Relaxed structures: Ag4Co3IrTe8

Biaxial strain was applied to Ag4Co3IrTe8 in the (0001) plane. Positive strain is tensile. The atoms and the rest of the lattice relaxed, so that the only stress is the imposed one.

Ag4Co3IrTe8 (R-3m), unstable to distortion according to a learned potential, relaxed in HSE06:
{"group": "R-3m", "cell": {"a": 7.748, "c": 23.807}, "sites": [["Ag", "3b", 0, 0, 0.5], ["Ag", "9d", 0, 0.5, 0.5], ["Co", "9e", 0, 0.5, 0], ["Ir", "3a", 0, 0, 0], ["Te", "6c", 0, 0, 0.3875], ["Te", "18h", 0.0077, 0.5038, 0.3879]]}

Ag4Co3IrTe8 (R-3m), -1% biaxial strain in the (0001) plane, relaxed in r2SCAN:
{"group": "R-3m", "cell": {"a": 7.65, "c": 23.967}, "sites": [["Ag", "3b", 0, 0, 0.5], ["Ag", "9d", 0, 0.5, 0.5], ["Co", "9e", 0, 0.5, 0], ["Ir", "3a", 0, 0, 0], ["Te", "6c", 0, 0, 0.3881], ["Te", "18h", 0.0091, 0.5046, 0.3888]]}

Ag4Co3IrTe8 (R-3m), -1% biaxial strain in the (0001) plane, relaxed in PBEsol:
{"group": "R-3m", "cell": {"a": 7.52, "c": 23.812}, "sites": [["Ag", "3a", 0, 0, 0], ["Ag", "9e", 0, 0.5, 0], ["Co", "9d", 0, 0.5, 0.5], ["Ir", "3b", 0, 0, 0.5], ["Te", "6c", 0, 0, 0.1119], ["Te", "18h", 0.0117, 0.5058, 0.889]]}

Ag4Co3IrTe8 (R-3m), -1% biaxial strain in the (0001) plane, relaxed in HSE06:
{"group": "R-3m", "cell": {"a": 7.673, "c": 23.88}, "sites": [["Ag", "3b", 0, 0, 0.5], ["Ag", "9d", 0, 0.5, 0.5], ["Co", "9e", 0, 0.5, 0], ["Ir", "3a", 0, 0, 0], ["Te", "6c", 0, 0, 0.3877], ["Te", "18h", 0.0082, 0.5041, 0.3883]]}

Ag4Co3IrTe8 (R-3m), -2% biaxial strain in the (0001) plane, relaxed in r2SCAN:
{"group": "R-3m", "cell": {"a": 7.572, "c": 24.083}, "sites": [["Ag", "3b", 0, 0, 0.5], ["Ag", "9d", 0, 0.5, 0.5], ["Co", "9e", 0, 0.5, 0], ["Ir", "3a", 0, 0, 0], ["Te", "6c", 0, 0, 0.3885], ["Te", "18h", 0.0095, 0.5048, 0.3892]]}

Ag4Co3IrTe8 (R-3m), -2% biaxial strain in the (0001) plane, relaxed in PBEsol:
{"group": "R-3m", "cell": {"a": 7.444, "c": 23.946}, "sites": [["Ag", "3b", 0, 0, 0.5], ["Ag", "9d", 0, 0.5, 0.5], ["Co", "9e", 0, 0.5, 0], ["Ir", "3a", 0, 0, 0], ["Te", "6c", 0, 0, 0.3885], ["Te", "18h", 0.012, 0.506, 0.3895]]}

Ag4Co3IrTe8 (R-3m), -2% biaxial strain in the (0001) plane, relaxed in HSE06:
{"group": "R-3m", "cell": {"a": 7.596, "c": 23.971}, "sites": [["Ag", "3a", 0, 0, 0], ["Ag", "9e", 0, 0.5, 0], ["Co", "9d", 0, 0.5, 0.5], ["Ir", "3b", 0, 0, 0.5], ["Te", "6c", 0, 0, 0.112], ["Te", "18h", 0.0087, 0.5043, 0.8887]]}

Ag4Co3IrTe8 (R-3m), -3% biaxial strain in the (0001) plane, relaxed in r2SCAN:
{"group": "R-3m", "cell": {"a": 7.495, "c": 24.211}, "sites": [["Ag", "3b", 0, 0, 0.5], ["Ag", "9d", 0, 0.5, 0.5], ["Co", "9e", 0, 0.5, 0], ["Ir", "3a", 0, 0, 0], ["Te", "6c", 0, 0, 0.3888], ["Te", "18h", 0.0099, 0.5049, 0.3897]]}

Ag4Co3IrTe8 (R-3m), -3% biaxial strain in the (0001) plane, relaxed in PBEsol:
{"group": "R-3m", "cell": {"a": 7.368, "c": 24.098}, "sites": [["Ag", "3b", 0, 0, 0.5], ["Ag", "9d", 0, 0.5, 0.5], ["Co", "9e", 0, 0.5, 0], ["Ir", "3a", 0, 0, 0], ["Te", "6c", 0, 0, 0.3891], ["Te", "18h", 0.0123, 0.5062, 0.3902]]}

Ag4Co3IrTe8 (R-3m), -3% biaxial strain in the (0001) plane, relaxed in HSE06:
{"group": "R-3m", "cell": {"a": 7.518, "c": 24.075}, "sites": [["Ag", "3a", 0, 0, 0], ["Ag", "9e", 0, 0.5, 0], ["Co", "9d", 0, 0.5, 0.5], ["Ir", "3b", 0, 0, 0.5], ["Te", "6c", 0, 0, 0.1117], ["Te", "18h", 0.0091, 0.5046, 0.8891]]}

Ag4Co3IrTe8 (R-3m), -3% biaxial strain in the (0001) plane, other dimensions held, relaxed in r2SCAN:
{"group": "R-3m", "cell": {"a": 7.495, "c": 23.861}, "sites": [["Ag", "3b", 0, 0, 0.5], ["Ag", "9d", 0, 0.5, 0.5], ["Co", "9e", 0, 0.5, 0], ["Ir", "3a", 0, 0, 0], ["Te", "6c", 0, 0, 0.3889], ["Te", "18h", 0.0103, 0.5051, 0.3897]]}

Ag4Co3IrTe8 (R-3m), -3% biaxial strain in the (0001) plane, other dimensions held, relaxed in PBEsol:
{"group": "R-3m", "cell": {"a": 7.368, "c": 23.685}, "sites": [["Ag", "3b", 0, 0, 0.5], ["Ag", "9d", 0, 0.5, 0.5], ["Co", "9e", 0, 0.5, 0], ["Ir", "3a", 0, 0, 0], ["Te", "6c", 0, 0, 0.3891], ["Te", "18h", 0.0127, 0.5064, 0.3901]]}

Ag4Co3IrTe8 (R-3m), -3% biaxial strain in the (0001) plane, other dimensions held, relaxed in HSE06:
{"group": "R-3m", "cell": {"a": 7.518, "c": 23.797}, "sites": [["Ag", "3a", 0, 0, 0], ["Ag", "9e", 0, 0.5, 0], ["Co", "9d", 0, 0.5, 0.5], ["Ir", "3b", 0, 0, 0.5], ["Te", "6c", 0, 0, 0.1116], ["Te", "18h", 0.0094, 0.5047, 0.8891]]}
